Relaxed structures: Ti6CN2

Films of Ti6CN2 with (001) faces were cut to different thicknesses. Each has the bulk's composition, and bare surfaces. The in-plane lattice was held at the bulk's, and all atoms relaxed.

Ti6CN2 (P42/mnm), relaxed in r2SCAN+D3(BJ)-ATM:
{"group": "P4_2/mnm", "cell": {"a": 4.943, "c": 9.156}, "sites": [["C", "2a", 0, 0, 0], ["N", "4e", 0, 0, 0.3344], ["Ti", "4f", 0.2019, 0.7981, 0.5], ["Ti", "8j", 0.2031, 0.7969, 0.1698]]}

The (001) surface of Ti6CN2 (P42/mnm), 4.6 Å film, relaxed in r2SCAN:
9
Lattice="4.9583 0 0 0 4.9583 0 0 0 16.0917" pbc="T T F"
N 0 0 6.53
Ti 1.344 1.344 6.651
Ti 3.614 3.614 6.651
Ti 3.953 1.005 8.046
C 2.479 2.479 8.046
Ti 1.005 3.953 8.046
Ti 1.344 1.344 9.441
Ti 3.614 3.614 9.441
N 0 0 9.562

The (001) surface of Ti6CN2 (P42/mnm), 4.6 Å film, relaxed in PBEsol:
9
Lattice="4.9256 0 0 0 4.9256 0 0 0 16.0917" pbc="T T F"
N 0 0 6.537
Ti 1.345 1.345 6.658
Ti 3.581 3.581 6.658
Ti 3.927 0.999 8.046
C 2.463 2.463 8.046
Ti 0.999 3.927 8.046
Ti 1.345 1.345 9.433
Ti 3.581 3.581 9.433
N 0 0 9.554

The (001) surface of Ti6CN2 (P42/mnm), 4.6 Å film, relaxed in r2SCAN+D3(BJ)-ATM:
9
Lattice="4.9431 0 0 0 4.9431 0 0 0 16.0917" pbc="T T F"
N 0 0 6.528
Ti 1.343 1.343 6.649
Ti 3.6 3.6 6.649
Ti 3.941 1.002 8.046
C 2.472 2.472 8.046
Ti 1.002 3.941 8.046
Ti 1.343 1.343 9.443
Ti 3.6 3.6 9.443
N 0 0 9.564

The (001) surface of Ti6CN2 (P42/mnm), 9.1 Å film, relaxed in r2SCAN:
18
Lattice="4.9583 0 0 0 4.9583 0 0 0 20.648" pbc="T T F"
N 0 0 6.603
Ti 1.349 1.349 6.592
Ti 3.609 3.609 6.592
C 2.479 2.479 7.934
Ti 3.949 1.009 8.074
Ti 1.009 3.949 8.074
N 0 0 9.593
Ti 1.471 1.471 9.556
Ti 3.487 3.487 9.556
Ti 3.95 1.008 11.092
N 2.479 2.479 11.055
Ti 1.008 3.95 11.092
Ti 1.47 1.47 12.574
Ti 3.488 3.488 12.574
C 0 0 12.714
N 2.479 2.479 14.045
Ti 3.829 1.13 14.056
Ti 1.13 3.829 14.056

The (001) surface of Ti6CN2 (P42/mnm), 9.1 Å film, relaxed in PBEsol:
18
Lattice="4.9256 0 0 0 4.9256 0 0 0 20.648" pbc="T T F"
N 0 0 6.607
Ti 1.347 1.347 6.623
Ti 3.578 3.578 6.623
C 2.463 2.463 7.966
Ti 3.925 1 8.087
Ti 1 3.925 8.087
N 0 0 9.599
Ti 1.46 1.46 9.558
Ti 3.466 3.466 9.558
N 2.463 2.463 11.049
Ti 3.923 1.003 11.09
Ti 1.003 3.923 11.09
Ti 1.463 1.463 12.561
Ti 3.463 3.463 12.561
C 0 0 12.682
Ti 3.81 1.116 14.025
N 2.463 2.463 14.041
Ti 1.116 3.81 14.025

The (001) surface of Ti6CN2 (P42/mnm), 9.1 Å film, relaxed in r2SCAN+D3(BJ)-ATM:
18
Lattice="4.9431 0 0 0 4.9431 0 0 0 20.648" pbc="T T F"
N 0 0 6.606
Ti 1.347 1.347 6.596
Ti 3.596 3.596 6.596
C 2.472 2.472 7.94
Ti 3.937 1.006 8.079
Ti 1.006 3.937 8.079
N 0 0 9.594
Ti 1.466 1.466 9.558
Ti 3.477 3.477 9.558
Ti 3.937 1.006 11.09
N 2.472 2.472 11.054
Ti 1.006 3.937 11.09
Ti 1.466 1.466 12.569
Ti 3.478 3.478 12.569
C 0 0 12.708
N 2.472 2.472 14.042
Ti 3.819 1.124 14.052
Ti 1.124 3.819 14.052

The (001) surface of Ti6CN2 (P42/mnm), 13.7 Å film, relaxed in r2SCAN:
27
Lattice="4.9583 0 0 0 4.9583 0 0 0 25.2043" pbc="T T F"
N 0 0 6.589
Ti 1.347 1.347 6.576
Ti 3.611 3.611 6.576
C 2.479 2.479 7.914
Ti 3.947 1.011 8.055
Ti 1.011 3.947 8.055
Ti 1.473 1.473 9.541
Ti 3.485 3.485 9.541
N 0 0 9.574
Ti 3.947 1.011 11.048
Ti 1.011 3.947 11.048
N 2.479 2.479 11.078
C 0 0 12.602
Ti 1.482 1.482 12.602
Ti 3.476 3.476 12.602
N 2.479 2.479 14.126
Ti 3.947 1.011 14.156
Ti 1.011 3.947 14.156
N 0 0 15.631
Ti 1.473 1.473 15.664
Ti 3.485 3.485 15.664
Ti 3.947 1.011 17.15
Ti 1.011 3.947 17.15
C 2.479 2.479 17.29
N 0 0 18.616
Ti 1.347 1.347 18.629
Ti 3.611 3.611 18.629

The (001) surface of Ti6CN2 (P42/mnm), 13.7 Å film, relaxed in PBEsol:
27
Lattice="4.9256 0 0 0 4.9256 0 0 0 25.2043" pbc="T T F"
N 0 0 6.604
Ti 1.346 1.346 6.621
Ti 3.58 3.58 6.621
C 2.463 2.463 7.962
Ti 3.924 1.001 8.082
Ti 1.001 3.924 8.082
N 0 0 9.593
Ti 1.462 1.462 9.562
Ti 3.463 3.463 9.562
Ti 3.921 1.005 11.063
N 2.463 2.463 11.083
Ti 1.005 3.921 11.063
C 0 0 12.602
Ti 1.475 1.475 12.602
Ti 3.45 3.45 12.602
Ti 3.921 1.005 14.141
N 2.463 2.463 14.122
Ti 1.005 3.921 14.141
N 0 0 15.611
Ti 1.462 1.462 15.642
Ti 3.463 3.463 15.642
Ti 3.924 1.001 17.122
Ti 1.001 3.924 17.122
C 2.463 2.463 17.242
N 0 0 18.6
Ti 1.346 1.346 18.584
Ti 3.58 3.58 18.584

The (001) surface of Ti6CN2 (P42/mnm), 13.7 Å film, relaxed in r2SCAN+D3(BJ)-ATM:
27
Lattice="4.9431 0 0 0 4.9431 0 0 0 25.2043" pbc="T T F"
N 0 0 6.597
Ti 1.345 1.345 6.585
Ti 3.598 3.598 6.585
C 2.472 2.472 7.927
Ti 3.935 1.008 8.065
Ti 1.008 3.935 8.065
Ti 1.468 1.468 9.55
Ti 3.475 3.475 9.55
N 0 0 9.581
Ti 3.934 1.009 11.053
N 2.472 2.472 11.082
Ti 1.009 3.934 11.053
C 0 0 12.602
Ti 1.477 1.477 12.602
Ti 3.466 3.466 12.602
N 2.472 2.472 14.123
Ti 3.934 1.009 14.151
Ti 1.009 3.934 14.151
N 0 0 15.624
Ti 1.468 1.468 15.655
Ti 3.475 3.475 15.655
Ti 3.935 1.008 17.139
Ti 1.008 3.935 17.139
C 2.472 2.472 17.278
N 0 0 18.607
Ti 1.345 1.345 18.619
Ti 3.598 3.598 18.619

The (001) surface of Ti6CN2 (P42/mnm), 18.2 Å film, relaxed in r2SCAN:
36
Lattice="4.9583 0 0 0 4.9583 0 0 0 29.7606" pbc="T T F"
N 0 0 6.575
Ti 1.346 1.346 6.554
Ti 3.612 3.612 6.554
C 2.479 2.479 7.895
Ti 3.946 1.012 8.038
Ti 1.012 3.946 8.038
Ti 1.474 1.474 9.527
Ti 3.485 3.485 9.527
N 0 0 9.555
Ti 3.947 1.011 11.033
Ti 1.011 3.947 11.033
N 2.479 2.479 11.061
C 0 0 12.584
Ti 1.48 1.48 12.584
Ti 3.478 3.478 12.584
Ti 3.951 1.007 14.14
N 2.479 2.479 14.107
Ti 1.007 3.951 14.14
Ti 1.472 1.472 15.62
Ti 3.487 3.487 15.62
N 0 0 15.653
Ti 3.959 0.999 17.177
C 2.479 2.479 17.177
Ti 0.999 3.959 17.177
N 0 0 18.7
Ti 1.468 1.468 18.728
Ti 3.491 3.491 18.728
Ti 3.953 1.005 20.233
N 2.479 2.479 20.206
Ti 1.005 3.953 20.233
Ti 1.467 1.467 21.723
Ti 3.491 3.491 21.723
C 0 0 21.865
Ti 3.826 1.133 23.206
N 2.479 2.479 23.186
Ti 1.133 3.826 23.206

The (001) surface of Ti6CN2 (P42/mnm), 18.2 Å film, relaxed in PBEsol:
36
Lattice="4.9256 0 0 0 4.9256 0 0 0 29.7606" pbc="T T F"
N 0 0 6.606
Ti 1.345 1.345 6.618
Ti 3.58 3.58 6.618
C 2.463 2.463 7.96
Ti 3.924 1.002 8.082
Ti 1.002 3.924 8.082
N 0 0 9.591
Ti 1.462 1.462 9.563
Ti 3.464 3.464 9.563
Ti 3.921 1.005 11.063
N 2.463 2.463 11.081
Ti 1.005 3.921 11.063
C 0 0 12.601
Ti 1.473 1.473 12.599
Ti 3.453 3.453 12.599
Ti 3.924 1.002 14.144
N 2.463 2.463 14.115
Ti 1.002 3.924 14.144
N 0 0 15.645
Ti 1.461 1.461 15.616
Ti 3.465 3.465 15.616
Ti 3.936 0.99 17.161
C 2.463 2.463 17.16
Ti 0.99 3.936 17.161
N 0 0 18.68
Ti 1.458 1.458 18.698
Ti 3.468 3.468 18.698
Ti 3.925 1.001 20.197
N 2.463 2.463 20.17
Ti 1.001 3.925 20.197
Ti 1.461 1.461 21.679
Ti 3.465 3.465 21.679
C 0 0 21.8
Ti 3.808 1.117 23.143
Ti 1.117 3.808 23.143
N 2.463 2.463 23.155

The (001) surface of Ti6CN2 (P42/mnm), 18.2 Å film, relaxed in r2SCAN+D3(BJ)-ATM:
36
Lattice="4.9431 0 0 0 4.9431 0 0 0 29.7606" pbc="T T F"
N 0 0 6.589
Ti 1.344 1.344 6.57
Ti 3.599 3.599 6.57
C 2.472 2.472 7.914
Ti 3.934 1.009 8.055
Ti 1.009 3.934 8.055
Ti 1.469 1.469 9.542
Ti 3.475 3.475 9.542
N 0 0 9.568
Ti 3.934 1.009 11.043
Ti 1.009 3.934 11.043
N 2.472 2.472 11.07
C 0 0 12.59
Ti 1.475 1.475 12.589
Ti 3.468 3.468 12.589
Ti 3.938 1.005 14.142
N 2.472 2.472 14.109
Ti 1.005 3.938 14.142
Ti 1.466 1.466 15.618
Ti 3.477 3.477 15.618
N 0 0 15.652
Ti 3.947 0.997 17.171
C 2.472 2.472 17.17
Ti 0.997 3.947 17.171
N 0 0 18.691
Ti 1.463 1.463 18.718
Ti 3.481 3.481 18.718
Ti 3.94 1.003 20.219
N 2.472 2.472 20.193
Ti 1.003 3.94 20.219
Ti 1.463 1.463 21.706
Ti 3.481 3.481 21.706
C 0 0 21.847
Ti 3.816 1.127 23.191
N 2.472 2.472 23.172
Ti 1.127 3.816 23.191
